Relaxed structures: Ti2ZrNi4Sb4

Shear strain was applied to Ti2ZrNi4Sb4 between [100] and [001]. The strain is the decrease of the right angle between them, in hundredths of a radian. Indices refer to the conventional cell of the ordered crystal (I-42m). Only the atoms relaxed in the strained cells.

Ti2ZrNi4Sb4 (I-42m), +1.5% shear strain between [100] and [001], relaxed in HSE06:
{"group": "C2", "cell": {"a": 13.032, "b": 5.929, "c": 5.929, "beta": 116.2}, "sites": [["Ni", "4c", 0.1322, 0.2426, 0.3746], ["Ni", "4c", 0.1328, 0.7586, 0.8911], ["Sb", "2a", 0, 0.5002, 0], ["Sb", "2b", 0, 0.997, 0.5], ["Sb", "4c", 0.2376, 0.4988, 0.7377], ["Ti", "4c", 0.25, 0.5004, 0.2502], ["Zr", "2a", 0, 0.0018, 0]]}

Ti2ZrNi4Sb4 (I-42m), +1.5% shear strain between [100] and [001], relaxed in PBEsol:
{"group": "C2", "cell": {"a": 12.987, "b": 5.917, "c": 5.918, "beta": 116.25}, "sites": [["Ni", "4c", 0.1321, 0.2413, 0.3732], ["Ni", "4c", 0.1327, 0.7599, 0.8924], ["Sb", "2a", 0, 0.5001, 0], ["Sb", "2b", 0, 0.997, 0.5], ["Sb", "4c", 0.236, 0.4989, 0.7361], ["Ti", "4c", 0.25, 0.5005, 0.2502], ["Zr", "2a", 0, 0.0018, 0]]}

Ti2ZrNi4Sb4 (I-42m), +1.5% shear strain between [100] and [001], relaxed in r2SCAN:
{"group": "C2", "cell": {"a": 13.078, "b": 5.955, "c": 5.955, "beta": 116.22}, "sites": [["Ni", "4c", 0.1325, 0.2413, 0.3737], ["Ni", "4c", 0.1331, 0.7598, 0.8927], ["Sb", "2a", 0, 0.5002, 0], ["Sb", "2b", 0, 0.9974, 0.5], ["Sb", "4c", 0.2365, 0.4989, 0.7366], ["Ti", "4c", 0.25, 0.5004, 0.2501], ["Zr", "2a", 0, 0.0017, 0]]}

Ti2ZrNi4Sb4 (I-42m), +3% shear strain between [100] and [001], relaxed in HSE06:
{"group": "C2", "cell": {"a": 12.953, "b": 5.929, "c": 5.93, "beta": 115.51}, "sites": [["Ni", "4c", 0.1319, 0.2433, 0.3747], ["Ni", "4c", 0.1331, 0.7592, 0.8918], ["Sb", "2a", 0, 0.5003, 0], ["Sb", "2b", 0, 0.9941, 0.5], ["Sb", "4c", 0.2376, 0.4977, 0.7378], ["Ti", "4c", 0.2499, 0.5009, 0.2504], ["Zr", "2a", 0, 0.0035, 0]]}

Ti2ZrNi4Sb4 (I-42m), +3% shear strain between [100] and [001], relaxed in PBEsol:
{"group": "C2", "cell": {"a": 12.908, "b": 5.917, "c": 5.918, "beta": 115.56}, "sites": [["Ni", "4c", 0.1317, 0.2419, 0.3734], ["Ni", "4c", 0.1331, 0.7604, 0.8931], ["Sb", "2a", 0, 0.5002, 0], ["Sb", "2b", 0, 0.994, 0.5], ["Sb", "4c", 0.2361, 0.4977, 0.7362], ["Ti", "4c", 0.25, 0.5011, 0.2503], ["Zr", "2a", 0, 0.0036, 0]]}

Ti2ZrNi4Sb4 (I-42m), +3% shear strain between [100] and [001], relaxed in r2SCAN:
{"group": "C2", "cell": {"a": 12.999, "b": 5.955, "c": 5.956, "beta": 115.54}, "sites": [["Ni", "4c", 0.1322, 0.2418, 0.3738], ["Ni", "4c", 0.1334, 0.7603, 0.8933], ["Sb", "2a", 0, 0.5003, 0], ["Sb", "2b", 0, 0.9947, 0.5], ["Sb", "4c", 0.2365, 0.4978, 0.7367], ["Ti", "4c", 0.25, 0.5008, 0.2503], ["Zr", "2a", 0, 0.0034, 0]]}

Ti2ZrNi4Sb4 (I-42m), +4.5% shear strain between [100] and [001], relaxed in HSE06:
{"group": "C2", "cell": {"a": 12.874, "b": 5.929, "c": 5.93, "beta": 114.82}, "sites": [["Ni", "4c", 0.1316, 0.2439, 0.3749], ["Ni", "4c", 0.1334, 0.7598, 0.8923], ["Sb", "2a", 0, 0.5004, 0], ["Sb", "2b", 0, 0.9911, 0.5], ["Sb", "4c", 0.2377, 0.4965, 0.738], ["Ti", "4c", 0.2499, 0.5014, 0.2505], ["Zr", "2a", 0, 0.0053, 0]]}

Ti2ZrNi4Sb4 (I-42m), +4.5% shear strain between [100] and [001], relaxed in PBEsol:
{"group": "C2", "cell": {"a": 12.829, "b": 5.917, "c": 5.919, "beta": 114.87}, "sites": [["Ni", "4c", 0.1314, 0.2425, 0.3736], ["Ni", "4c", 0.1334, 0.7609, 0.8938], ["Sb", "2a", 0, 0.5003, 0], ["Sb", "2b", 0, 0.991, 0.5], ["Sb", "4c", 0.2362, 0.4966, 0.7363], ["Ti", "4c", 0.2499, 0.5016, 0.2504], ["Zr", "2a", 0, 0.0053, 0]]}

Ti2ZrNi4Sb4 (I-42m), +4.5% shear strain between [100] and [001], relaxed in r2SCAN:
{"group": "C2", "cell": {"a": 12.92, "b": 5.955, "c": 5.956, "beta": 114.85}, "sites": [["Ni", "4c", 0.132, 0.2424, 0.374], ["Ni", "4c", 0.1337, 0.7609, 0.8939], ["Sb", "2a", 0, 0.5005, 0], ["Sb", "2b", 0, 0.992, 0.5], ["Sb", "4c", 0.2366, 0.4967, 0.7369], ["Ti", "4c", 0.2499, 0.5013, 0.2504], ["Zr", "2a", 0, 0.0051, 0]]}
